Crystal record: Co6PdPtSi8 (R3)

This crystal was built from Co3PtSi4 (R3; itself made from CoSi by substitution) by replacing 50% of the Pt by Pd in an ordered pattern.

How was it computed?
PBEsol: plane-wave DFT (VASP), gave the structure
MACE-MPA-0: machine-learned potential, relaxed for itself

Computing times, on virtual CPUs of a shared server
Method | k-points | One run
PBEsol (VASP) | 6×6×6 | 2.4 min on 8 CPUs
r2SCAN+rVV10 (VASP) | 6×6×6 | 17 min on 8 CPUs
MACE-MPA-0 | n/a | under 1 s on 1 CPU
One run is the wall time to compute the 16-atom cell from scratch, at fixed geometry with those k-points, plus any analysis of its bands, orbitals and charges, which differs between methods.

The density of states is a broadened average over interpolated bands, and can be 20% or more from the value at the Fermi level itself. The properties listed below are for a state with no moment on Co. The k-mesh alone can make changes of about 3% in the density of states, so its trend here is hardly resolved.

Where are the atoms?
The crystal is trigonal, R3 (No. 146, hexagonal axes), with a = 6.338 Å, c = 15.756 Å. Its sites are Si 9b (0.0692, 0.6382, 0.1133), 9b (0.4050, 0.3056, 0.2802), 3a (0, 0, 0.6658), 3a (0, 0, 0.1645); Co 9b (0.2680, 0.0337, 0.0576), 9b (0.0974, 0.4017, 0.2239); Pd 3a (0, 0, 0.8228); Pt 3a (0, 0, 0.3219).

What is known of its stability?
At 0 K, MACE-MPA-0 finds no imaginary vibration at the zone centre.

What does the calculation predict?
Formation energy (eV/atom): PBEsol gives −0.618, MACE-MPA-0 gives −0.516
Volume per atom (Å³): PBEsol gives 11.42, MACE-MPA-0 gives 11.62
Bulk modulus (GPa): MACE-MPA-0 gives 225
Density of states within 0.4 eV of E_F (states/eV per atom): PBEsol gives 0.35

It has no band gap in PBEsol, and the states at the Fermi level are mainly Co d. The tight-binding model GFN1-xTB disagrees on the bulk modulus, giving 157 GPa.